Computed properties of Sc5In2N7 (Immm)

The starting structure is that of ScN (Fm-3m), with 2/7 of the Sc replaced by In in one ordered arrangement.

Structure relaxed by PBEsol in the program VASP. Relaxed separately: the machine-learned potential PET-OMAD-S.

Computing times, on virtual CPUs of a shared server
Method | k-points | One run
PBEsol (VASP) | 7×7×7 | 3.6 min on 4 CPUs
PET-OMAD-S | n/a | under 1 s on 1 CPU
One run is the wall time to compute the 14-atom cell from scratch, at fixed geometry with those k-points, plus any analysis of its bands, orbitals and charges, which differs between methods.

The crystal is orthorhombic (Immm). Its primitive cell in POSCAR format:
Sc5In2N7
1.0
-3.2115 0 0
0 0 -4.5314
1.6058 -11.161 2.2657
N Sc In
7 5 2
Direct
0.4318 0.9318 0.8636
0.858 0.358 0.716
0.2814 0.7814 0.5628
0.7186 0.2186 0.4372
0.142 0.642 0.284
0.5682 0.0682 0.1364
0 0.5 0
0.5708 0.5708 0.1417
0 0 0
0.4292 0.4292 0.8583
0.2856 0.2856 0.5712
0.7144 0.7144 0.4288
0.8572 0.8572 0.7143
0.1428 0.1428 0.2857

Sc has 6 N at 2.19 to 2.28 Å; In has 6 N at 2.27 to 2.33 Å.

Property | PBEsol | PET-OMAD-S
Band gap (eV) | 0.84 | n/a
Formation energy (eV/atom) | −1.414 | −1.415
Volume per atom (Å³) | 11.60 | 11.55
Bulk modulus (GPa) | n/a | 193
Harmonic-mean electron mass (m_e) | 0.323 | n/a
Harmonic-mean hole mass (m_e) | 0.49 | n/a

In PBEsol the gap is direct; the valence edge is mainly N p; the conduction edge is mainly Sc d.

At 0 K, PET-OMAD-S finds no imaginary vibration in a supercell of 56 atoms.